Relaxed structures: NbVAl

In NbVAl, every V atom was replaced by Ti, Mo or W. Each began in the structure of NbVAl, and the atoms and the lattice relaxed within its symmetry.

NbVAl (Imma), relaxed in PBEsol:
{"group": "Imma", "cell": {"a": 4.796, "b": 5.186, "c": 7.351}, "sites": [["Al", "4a", 0, 0, 0], ["Nb", "4e", 0, 0.25, 0.6314], ["V", "4c", 0.25, 0.25, 0.25]]}

NbTiAl (Imma), unstable to distortion according to a learned potential, relaxed in PBEsol:
{"group": "Imma", "cell": {"a": 4.861, "b": 5.298, "c": 7.666}, "sites": [["Al", "4a", 0, 0, 0], ["Nb", "4e", 0, 0.25, 0.6405], ["Ti", "4c", 0.25, 0.25, 0.25]]}

NbMoAl (Imma), relaxed in PBEsol:
{"group": "Imma", "cell": {"a": 5.038, "b": 5.218, "c": 7.356}, "sites": [["Al", "4a", 0, 0, 0], ["Mo", "4c", 0.25, 0.25, 0.25], ["Nb", "4e", 0, 0.25, 0.6276]]}

NbWAl (Imma), relaxed in PBEsol:
{"group": "Imma", "cell": {"a": 5.124, "b": 5.159, "c": 7.39}, "sites": [["Al", "4a", 0, 0, 0], ["Nb", "4e", 0, 0.25, 0.6275], ["W", "4c", 0.25, 0.25, 0.25]]}

NbTiAl (Imma), held on the lattice of NbVAl, relaxed in r2SCAN:
{"group": "Imma", "cell": {"a": 4.913, "b": 5.153, "c": 7.376}, "sites": [["Al", "4a", 0, 0, 0], ["Nb", "4e", 0, 0.25, 0.631], ["Ti", "4c", 0.25, 0.25, 0.25]]}

NbTiAl (Imma), held on the lattice of NbVAl, relaxed in PBEsol:
{"group": "Imma", "cell": {"a": 4.796, "b": 5.186, "c": 7.351}, "sites": [["Al", "4a", 0, 0, 0], ["Nb", "4e", 0, 0.25, 0.6349], ["Ti", "4c", 0.25, 0.25, 0.25]]}
